Relaxed structures: BaCeMn2O6

In BaCeMn2O6, every Mn atom was replaced by Fe or Co. Each began in the structure of BaCeMn2O6, and the atoms and the lattice relaxed within its symmetry.

BaCeMn2O6 (P4/mmm), spin-polarized, unstable to distortion according to a learned potential, relaxed in r2SCAN:
{"group": "P4/mmm", "cell": {"a": 3.892, "c": 7.792}, "sites": [["Ba", "1a", 0, 0, 0], ["Ce", "1b", 0, 0, 0.5], ["Mn", "2h", 0.5, 0.5, 0.254], ["O", "1c", 0.5, 0.5, 0], ["O", "1d", 0.5, 0.5, 0.5], ["O", "4i", 0, 0.5, 0.276]]}

BaCeFe2O6 (P4/mmm), spin-polarized, unstable to distortion according to a learned potential, relaxed in r2SCAN (doubtful):
{"group": "P4/mmm", "cell": {"a": 3.918, "c": 7.736}, "sites": [["Ba", "1a", 0, 0, 0], ["Ce", "1b", 0, 0, 0.5], ["Fe", "2h", 0.5, 0.5, 0.2538], ["O", "1c", 0.5, 0.5, 0], ["O", "1d", 0.5, 0.5, 0.5], ["O", "4i", 0, 0.5, 0.2752]]}

BaCeCo2O6 (P4/mmm), spin-polarized, unstable to distortion according to a learned potential, relaxed in r2SCAN:
{"group": "P4/mmm", "cell": {"a": 3.872, "c": 7.476}, "sites": [["Ba", "1a", 0, 0, 0], ["Ce", "1b", 0, 0, 0.5], ["Co", "2h", 0.5, 0.5, 0.2522], ["O", "1c", 0.5, 0.5, 0], ["O", "1d", 0.5, 0.5, 0.5], ["O", "4i", 0, 0.5, 0.281]]}
